Computed properties of SnPbSi (P-3m1)

SnPbSi was derived from SnGeSi (P-3m1; itself made from Ge by substitution) by replacing Ge by Pb.

How was it computed?
Our DFT code relaxed the cell in r2SCAN, with our DFT code's soft PAW datasets, plane waves to 500 eV, Gaussian smearing of 0.1 eV. A copy was also relaxed with the hybrid HSE06 (our DFT code) and PBEsol (our DFT code).

Computing times, on virtual CPUs of a shared Intel Xeon server
Method | k-points | One run
r2SCAN (our DFT code) | 11×11×4 | 80 s on 1 CPU
PBEsol (our DFT code) | 11×11×4 | 51 s on 1 CPU
SCAN+rVV10 (VASP) | 11×11×4 | not given
r2SCAN+SOC (our DFT code) | 11×11×4 | 82 s on 2 CPUs
HSE06 (our DFT code) | 9×9×3 | 55 s on 6 CPUs
HSEsol+SOC (our DFT code) | 9×9×3 | 2.5 min on 16 CPUs
One run is the wall time to compute the 6-atom cell from scratch, at fixed geometry with those k-points, plus any analysis of its bands, orbitals and charges, which differs between methods.

A machine-learned potential finds that this structure, once disturbed, distorts and gains at least 214 meV per atom. HSE06 tends to make a metal's bands too wide and its moments too large, so a GGA is often nearer to measurement. The density of states is a broadened average over interpolated bands, and can be 20% or more from the value at the Fermi level itself.

Where are the atoms?
The crystal is trigonal (P-3m1). Its primitive cell in extended XYZ format, in Å:
6
Lattice="2.2156 3.8375 0 2.2156 -3.8375 0 0 0 -11.1904" pbc="T T T"
Si 2.216 1.279 -5.878
Si 2.216 -1.279 -5.312
Pb 2.216 1.279 -8.567
Pb 2.216 -1.279 -2.623
Sn 0 0 -9.788
Sn 0 0 -1.402

What does the calculation predict?
Property | Method and value
Formation energy (eV/atom) | r2SCAN gives 0.351, HSE06 gives 0.382, PBEsol gives 0.368
Volume per atom (Å³) | r2SCAN gives 31.72, HSE06 gives 31.48, PBEsol gives 31.19
Bulk modulus (GPa) | HSE06 gives 44, PBEsol gives 41
Density of states at E_F (states/eV per atom) | r2SCAN gives 0.18, HSE06 gives 0.12, PBEsol gives 0.29
Shear modulus (GPa) | HSE06 gives 23, PBEsol gives 13
Debye temperature from elasticity (K) | HSE06 gives 200, PBEsol gives 154

It has no band gap in r2SCAN. It has none in HSE06 or HSEsol+SOC either.

What is known of its stability?
At 0 K, r2SCAN finds no imaginary vibration at the zone centre. In r2SCAN it is unstable against its elements.